Relaxed structures: Cd5ZnS4Te2

In Cd5ZnS4Te2, every Cd atom was replaced by Mg or Hg. Each began in the structure of Cd5ZnS4Te2, and the atoms and the lattice relaxed within its symmetry.

Cd5ZnS4Te2 (P3m1), relaxed in LDA (GPAW):
{"group": "P3m1", "cell": {"a": 4.149, "c": 20.586}, "sites": [["Cd", "1a", 0, 0, 0.1818], ["Cd", "1a", 0, 0, 0.8324], ["Cd", "1c", "2/3", "1/3", 0.0246], ["Cd", "1c", "2/3", "1/3", 0.3405], ["Cd", "1c", "2/3", "1/3", 0.6379], ["S", "1a", 0, 0, 0.3029], ["S", "1a", 0, 0, 0.6012], ["S", "1c", "2/3", "1/3", 0.1443], ["S", "1c", "2/3", "1/3", 0.4621], ["Te", "1a", 0, 0, 0.9645], ["Te", "1c", "2/3", "1/3", 0.7723], ["Zn", "1a", 0, 0, 0.4896]]}

Cd5ZnS4Te2 (P3m1), relaxed in GAM (VASP):
{"group": "P3m1", "cell": {"a": 4.365, "c": 21.48}, "sites": [["Cd", "1a", 0, 0, 0.182], ["Cd", "1a", 0, 0, 0.8309], ["Cd", "1c", "2/3", "1/3", 0.0242], ["Cd", "1c", "2/3", "1/3", 0.3406], ["Cd", "1c", "2/3", "1/3", 0.6371], ["S", "1a", 0, 0, 0.3029], ["S", "1a", 0, 0, 0.6009], ["S", "1c", "2/3", "1/3", 0.1447], ["S", "1c", "2/3", "1/3", 0.4617], ["Te", "1a", 0, 0, 0.9653], ["Te", "1c", "2/3", "1/3", 0.7724], ["Zn", "1a", 0, 0, 0.4914]]}

Cd5ZnS4Te2 (P3m1), relaxed in HSE06 (VASP):
{"group": "P3m1", "cell": {"a": 4.268, "c": 20.985}, "sites": [["Cd", "1a", 0, 0, 0.1812], ["Cd", "1a", 0, 0, 0.8315], ["Cd", "1c", "2/3", "1/3", 0.0233], ["Cd", "1c", "2/3", "1/3", 0.3399], ["Cd", "1c", "2/3", "1/3", 0.6387], ["S", "1a", 0, 0, 0.3029], ["S", "1a", 0, 0, 0.6017], ["S", "1c", "2/3", "1/3", 0.1445], ["S", "1c", "2/3", "1/3", 0.4616], ["Te", "1a", 0, 0, 0.9651], ["Te", "1c", "2/3", "1/3", 0.7731], ["Zn", "1a", 0, 0, 0.4905]]}

Hg5ZnS4Te2 (P3m1), relaxed in LDA (GPAW):
{"group": "P3m1", "cell": {"a": 4.184, "c": 20.804}, "sites": [["Hg", "1a", 0, 0, 0.1817], ["Hg", "1a", 0, 0, 0.8327], ["Hg", "1c", "2/3", "1/3", 0.0238], ["Hg", "1c", "2/3", "1/3", 0.3419], ["Hg", "1c", "2/3", "1/3", 0.6389], ["S", "1a", 0, 0, 0.3028], ["S", "1a", 0, 0, 0.6003], ["S", "1c", "2/3", "1/3", 0.143], ["S", "1c", "2/3", "1/3", 0.4636], ["Te", "1a", 0, 0, 0.9633], ["Te", "1c", "2/3", "1/3", 0.772], ["Zn", "1a", 0, 0, 0.49]]}

Hg5ZnS4Te2 (P3m1), relaxed in GAM (VASP):
{"group": "P3m1", "cell": {"a": 4.405, "c": 21.769}, "sites": [["Hg", "1a", 0, 0, 0.1829], ["Hg", "1a", 0, 0, 0.8318], ["Hg", "1c", "2/3", "1/3", 0.0237], ["Hg", "1c", "2/3", "1/3", 0.3421], ["Hg", "1c", "2/3", "1/3", 0.6385], ["S", "1a", 0, 0, 0.3027], ["S", "1a", 0, 0, 0.5993], ["S", "1c", "2/3", "1/3", 0.143], ["S", "1c", "2/3", "1/3", 0.4622], ["Te", "1a", 0, 0, 0.9643], ["Te", "1c", "2/3", "1/3", 0.7724], ["Zn", "1a", 0, 0, 0.491]]}

Hg5ZnS4Te2 (P3m1), relaxed in r2SCAN (GPAW):
{"group": "P3m1", "cell": {"a": 4.276, "c": 21.247}, "sites": [["Hg", "1a", 0, 0, 0.1818], ["Hg", "1a", 0, 0, 0.8326], ["Hg", "1c", "2/3", "1/3", 0.0235], ["Hg", "1c", "2/3", "1/3", 0.3421], ["Hg", "1c", "2/3", "1/3", 0.6392], ["S", "1a", 0, 0, 0.3026], ["S", "1a", 0, 0, 0.6], ["S", "1c", "2/3", "1/3", 0.1426], ["S", "1c", "2/3", "1/3", 0.4634], ["Te", "1a", 0, 0, 0.9633], ["Te", "1c", "2/3", "1/3", 0.7722], ["Zn", "1a", 0, 0, 0.4907]]}

Hg5ZnS4Te2 (P3m1), held on the lattice of Cd5ZnS4Te2, relaxed in PBEsol (VASP):
{"group": "P3m1", "cell": {"a": 4.212, "c": 20.883}, "sites": [["Hg", "1a", 0, 0, 0.1819], ["Hg", "1a", 0, 0, 0.8328], ["Hg", "1c", "2/3", "1/3", 0.0247], ["Hg", "1c", "2/3", "1/3", 0.3415], ["Hg", "1c", "2/3", "1/3", 0.638], ["S", "1a", 0, 0, 0.3033], ["S", "1a", 0, 0, 0.6001], ["S", "1c", "2/3", "1/3", 0.1438], ["S", "1c", "2/3", "1/3", 0.4634], ["Te", "1a", 0, 0, 0.9637], ["Te", "1c", "2/3", "1/3", 0.7717], ["Zn", "1a", 0, 0, 0.4891]]}
